Computed properties of Pd4In3Sn2 (C2/m)

This crystal was modelled from Pd4Cu3Sn2 (C2/m) by replacing Cu by In.

PBEsol: plane-wave DFT (our DFT code), gave the structure
HSE06: hybrid DFT (our DFT code), relaxed for itself
PET-OMat-S: machine-learned potential, relaxed for itself
HISS: hybrid DFT (our DFT code), at the PBEsol geometry

Computing times, on virtual CPUs of a shared AMD EPYC server
Method | k-points | One run
PBEsol (our DFT code) | 8×8×4 | 66 s on 1 CPU
r2SCAN (VASP) | 8×8×4 | not given
HISS (our DFT code) | 8×8×4 | 1.7 min on 8 CPUs
HSE06 (our DFT code) | 8×8×4 | 83 s on 8 CPUs
PET-OMat-S | n/a | under 1 s on 1 CPU
One run is the wall time to compute the 9-atom cell from scratch, at fixed geometry with those k-points, plus any analysis of its bands, orbitals and charges, which differs between methods.

An atom moved by 0.9 Å as the cell relaxed, so its bonds may not be those that it was built with. The cell's proportions changed by 54% as it relaxed. A machine-learned potential finds that this structure, once disturbed, distorts and gains at least 38 meV per atom. HSE06 tends to make a metal's bands too wide and its moments too large, so a GGA is often nearer to measurement. HISS tends to make a metal's bands too wide and its moments too large, so a GGA is often nearer to measurement. HISS is a doubly range-separated hybrid on PBE, with exact exchange only at middle range. The density of states is a broadened average over interpolated bands, and can be 20% or more from the value at the Fermi level itself.

The crystal is monoclinic, C2/m (No. 12), with a = 9.268 Å, b = 4.230 Å, c = 9.142 Å, β = 101.2°. Its sites are In 2a (0, 0, 0), 4i (0.371, 0, 0.571); Pd 4i (0.098, 0, 0.634), 4i (0.637, 0, 0.135); Sn 4i (0.331, 0, 0.176).

At 0 K, PET-OMat-S finds it unstable, with imaginary vibration in a supercell of 36 atoms (down to 28i cm⁻¹).

Method | Formation energy (eV/atom) | Volume per atom (Å³) | Bulk modulus (GPa) | Density of states at E_F (states/eV per atom)
PBEsol | −0.408 | 19.53 | n/a | 0.37
HSE06 | −0.534 | 19.87 | n/a | 0.29
PET-OMat-S | −0.392 | 20.89 | 57 | n/a
HISS | n/a | n/a | n/a | 0.27

It has no band gap in PBEsol. It has none in HISS or HSE06 either.